Tetragonal RuRhPt4Al6 from first principles

RuRhPt4Al6 was modelled from RhPt2Al3 (P4/mmm) by replacing 50% of the Rh by Ru in an ordered pattern.

How was it computed?
The geometry is from r2SCAN (our DFT code, 500 eV cutoff) under symmetry constraints. Values from the hybrid HSE06 (our DFT code), PBEsol (our DFT code) and SCAN (VASP) follow a separate relaxation.

Computing times, on virtual CPUs of a shared AMD EPYC server
Method | k-points | One run
r2SCAN (our DFT code) | 8×8×8 | 68 s on 1 CPU
r2SCAN (VASP) | 8×8×8 | not given
PBEsol (our DFT code) | 8×8×8 | 59 s on 1 CPU
SCAN (VASP) | 8×8×8 | not given
HSE06 (our DFT code) | 8×8×8 | 33 s on 16 CPUs
HSE12 (our DFT code) | 8×8×8 | 29 s on 16 CPUs
One run is the wall time to compute the 12-atom cell from scratch, at fixed geometry with those k-points, plus any analysis of its bands, orbitals and charges, which differs between methods.

HSE06 tends to make a metal's bands too wide and its moments too large, so a GGA is often nearer to measurement. The density of states is a broadened average over interpolated bands, and can be 20% or more from the value at the Fermi level itself.

What does the calculation predict?
Property | r2SCAN | HSE06 | PBEsol | SCAN
Formation energy (eV/atom) | −1.010 | −1.145 | −0.945 | −1.185
Volume per atom (Å³) | 14.05 | 14.01 | 13.95 | 13.60
Bulk modulus (GPa) | n/a | n/a | 192 | n/a
Density of states within 0.4 eV of E_F (states/eV per atom) | 0.26 | 0.21 | 0.29 | 0.29
Shear modulus (GPa) | n/a | n/a | 72 | n/a
Debye temperature from elasticity (K) | n/a | n/a | 350 | n/a

It has no band gap in r2SCAN. It has none in HSE06 or HSE12 either. The machine-learned potential PET-MAD-S 1.6 has no result, as it relaxes the crystal to another structure.

What is known of its stability?
At 0 K, r2SCAN finds no imaginary vibration at the zone centre.

Where are the atoms?
data_RuRhPt4Al6
_symmetry_space_group_name_H-M 'I4/mmm'
_symmetry_Int_Tables_number 139
_cell_length_a 4.18
_cell_length_b 4.18
_cell_length_c 19.298
_cell_angle_alpha 90
_cell_angle_beta 90
_cell_angle_gamma 90
loop_
_atom_site_label
_atom_site_fract_x
_atom_site_fract_y
_atom_site_fract_z
Al1 0 0.5 0.25
Al2 0 0.5 0.0769
Ru1 0 0 0
Rh1 0 0 0.5
Pt1 0 0 0.1555
Pt2 0 0 0.3289